Trigonal FeCoPtNi9 from first principles

This crystal was modelled from Fe2PtNi9 (P-3m1; itself made from Ni3Fe by substitution) by replacing 50% of the Fe by Co in an ordered pattern.

We optimised the atoms and lattice with plane-wave PBE in VASP, keeping the symmetry. We then ran LAK (VASP) on the result. For comparison we relaxed it with the machine-learned potential PET-OMat-S.

Computing times, on virtual CPUs of a shared server
Method | k-points | One run
PBE (VASP) | 7×7×5 | 5.7 min on 2 CPUs
LAK (VASP) | 7×7×5 | 8.4 min on 12 CPUs
PET-OMat-S | n/a | under 1 s on 1 CPU
One run is the wall time to compute the 12-atom cell from scratch, at fixed geometry with those k-points, plus any analysis of its bands, orbitals and charges, which differs between methods.

The density of states is a broadened average over interpolated bands, and can be 20% or more from the value at the Fermi level itself. The spins were started parallel, and another order may lie lower.

The crystal is trigonal (P3m1). Its primitive cell in fractional coordinates:
a, b, c = 5.063, 5.063, 6.183 Å; α, β, γ = 90°, 90°, 120°
Co 0.3333 0.6667 0.1619
Fe 0.6667 0.3333 0.8337
Ni 0.3384 0.1692 0.161
Ni 0.8308 0.1692 0.161
Ni 0.4996 0.9991 0.499
Ni 0.0009 0.5004 0.499
Ni 0.4996 0.5004 0.499
Ni 0.1698 0.3396 0.8405
Ni 0.6604 0.8302 0.8405
Ni 0.1698 0.8302 0.8405
Ni 0.8308 0.6616 0.161
Pt 0 0 0.5026

At 0 K, PET-OMat-S finds no imaginary vibration in a supercell of 48 atoms.

Property | PBE | PET-OMat-S | LAK
Formation energy (eV/atom) | −0.040 | −0.040 | n/a
Spin moment per atom (μB) | 0.88 | n/a | 1.05
Volume per atom (Å³) | 11.44 | 11.34 | n/a
Bulk modulus (GPa) | n/a | 189 | n/a
Density of states within 0.4 eV of E_F (states/eV per atom) | 1.27 | n/a | 0.76

It has no band gap in PBE, and the states at the Fermi level are mainly Ni d.